Relaxed structures: Ba2ZnAsBi

A uniaxial stress strained Ba2ZnAsBi along [100]. Positive strain is tensile. Indices refer to the conventional cell of the ordered crystal (Ima2). The atoms and the rest of the lattice relaxed, so that the only stress is the imposed one.

Ba2ZnAsBi (Ima2), +0.8% uniaxial strain along [100], relaxed in PBE (VASP):
{"group": "Ima2", "cell": {"a": 6.985, "b": 7.15, "c": 14.034}, "sites": [["As", "4b", 0.25, 0.1958, 0.3583], ["Ba", "4b", 0.25, 0.2136, 0.6098], ["Ba", "4b", 0.25, 0.6916, 0.3832], ["Bi", "4b", 0.25, 0.7151, 0.6371], ["Zn", "4a", 0, 0, 0.2617]]}

Ba2ZnAsBi (Ima2), +1.6% uniaxial strain along [100], relaxed in PBE (VASP):
{"group": "Ima2", "cell": {"a": 7.04, "b": 7.137, "c": 14.021}, "sites": [["As", "4b", 0.25, 0.1951, 0.3581], ["Ba", "4b", 0.25, 0.2139, 0.61], ["Ba", "4b", 0.25, 0.6919, 0.3832], ["Bi", "4b", 0.25, 0.7151, 0.6371], ["Zn", "4a", 0, 0, 0.2616]]}

Ba2ZnAsBi (Ima2), +2.4% uniaxial strain along [100], relaxed in PBE (VASP):
{"group": "Ima2", "cell": {"a": 7.096, "b": 7.125, "c": 14.007}, "sites": [["As", "4b", 0.25, 0.1944, 0.3579], ["Ba", "4b", 0.25, 0.2141, 0.6101], ["Ba", "4b", 0.25, 0.692, 0.3833], ["Bi", "4b", 0.25, 0.7152, 0.6371], ["Zn", "4a", 0, 0, 0.2616]]}

Ba2ZnAsBi (Ima2), +2.4% uniaxial strain along [100], other dimensions held, relaxed in PBE (VASP):
{"group": "Ima2", "cell": {"a": 7.096, "b": 7.164, "c": 14.047}, "sites": [["As", "4b", 0.25, 0.1939, 0.3576], ["Ba", "4b", 0.25, 0.2142, 0.6104], ["Ba", "4b", 0.25, 0.6931, 0.3832], ["Bi", "4b", 0.25, 0.7147, 0.6372], ["Zn", "4a", 0, 0, 0.2615]]}
